Relaxed structures: Au2CuSn3

In Au2CuSn3, every Cu atom was replaced by Ni, Pd or Ag. Each began in the structure of Au2CuSn3, and the atoms and the lattice relaxed within its symmetry.

Au2AgSn3 (R-3c), held on the lattice of Au2CuSn3, relaxed in PBEsol:
{"group": "R-3c", "cell": {"a": 7.432, "c": 15.98}, "sites": [["Ag", "6b", 0, 0, 0], ["Au", "12c", 0, 0, 0.1654], ["Sn", "18e", 0, 0.332, 0.25]]}
